Relaxed structures: In6P3As2Sb

One point defect at a time was put into In6P3As2Sb: In-on-As antisite; Sb-on-As antisite. The perfect cell has 24 atoms. Its lattice was held, and the atoms relaxed.

A neutral In-on-As antisite in In6P3As2Sb (P-4m2), 24-atom cell, spin-polarized, relaxed in PBEsol (VASP):
24
Lattice="-4.2841 4.2841 0 -4.2841 -4.2841 0 4.2841 0 18.1566" pbc="T T T"
In -4.239 -2.142 1.66
In -4.33 2.142 1.66
P -4.284 0 3.069
P 0 0 3.069
In -6.426 -0.062 4.485
In -2.142 0.062 4.485
In -2.142 -2.142 6.124
As -2.142 2.142 6.122
In -4.351 -2.142 7.771
In -4.217 2.142 7.771
P -4.284 0 9.184
P 0 0 9.184
In -2.142 -0.038 10.594
In 2.142 0.038 10.594
As -2.142 2.142 12.048
As -2.142 -2.142 12.136
In 0.028 -2.142 13.584
In -0.028 2.142 13.584
P -4.284 0 14.982
P 0 0 14.982
In -2.142 -0.033 16.377
In 2.142 0.033 16.377
Sb -2.142 2.142 18.048
Sb -2.142 -2.142 18.147
